Computed properties of Mg4Zn2CdO7 (C2/m)

This crystal was built from Mg4Zn3O7 (C2/m; itself made from MgO by substitution) by replacing 33.3% of the Zn by Cd in an ordered pattern.

Method
The geometry is from r2SCAN (our DFT code, 500 eV cutoff) under symmetry constraints. Single-point runs followed with the hybrid HSE03 (our DFT code). Values from PBE (our DFT code) follow a separate relaxation.

Computing times, on virtual CPUs of a shared Intel Xeon (Granite Rapids) server
Method | k-points | One run
r2SCAN (our DFT code) | 6×6×4 | 2 min on 1 CPU
r2SCAN (VASP) | 6×6×4 | not given
PBE (our DFT code) | 6×6×4 | 96 s on 1 CPU
r2SCAN+rVV10 (our DFT code) | 6×6×4 | 56 s on 1 CPU
HSE03 (our DFT code) | 4×4×2 | 2.1 min on 2 CPUs
One run is the wall time to compute the 14-atom cell from scratch, at fixed geometry with those k-points, plus any analysis of its bands, orbitals and charges, which differs between methods.

Structure
The crystal is monoclinic, C2/m (No. 12), with a = 9.693 Å, b = 4.326 Å, c = 6.767 Å, β = 97.7°. Its sites are O 4i (0.080, 0, 0.199), 4i (0.229, 0, 0.649), 2d (0, 1/2, 1/2), 4i (0.363, 0, 0.080); Mg 4i (0.285, 0, 0.353), 4i (0.572, 0, 0.205); Cd 2c (0, 0, 1/2); Zn 4i (0.855, 0, 0.074). Mg has 6 O at 2.05 to 2.20 Å; Zn has 6 O at 2.03 to 2.23 Å; Cd has 6 O at 2.16 to 2.31 Å.

Properties
Property | Method and value
Band gap (eV) | r2SCAN gives 2.29, HSE03 gives 3.02, PBE gives 1.49
Formation energy (eV/atom) | r2SCAN gives −2.268, PBE gives −2.001
Volume per atom (Å³) | r2SCAN gives 10.04, PBE gives 10.43
Harmonic-mean electron mass (m_e) | r2SCAN gives 0.293, PBE gives 0.254
Harmonic-mean hole mass (m_e) | r2SCAN gives 1.24, PBE gives 1.28

In r2SCAN the gap is indirect; the valence edge is mainly O p.

Stability
At 0 K, the machine-learned potential SevenNet-l3i5 finds no imaginary vibration in a supercell of 56 atoms. Its r2SCAN energy of mixing from Mg4Zn3O7 and Mg4Cd3O7 in the C2/m structure is +20 meV/atom.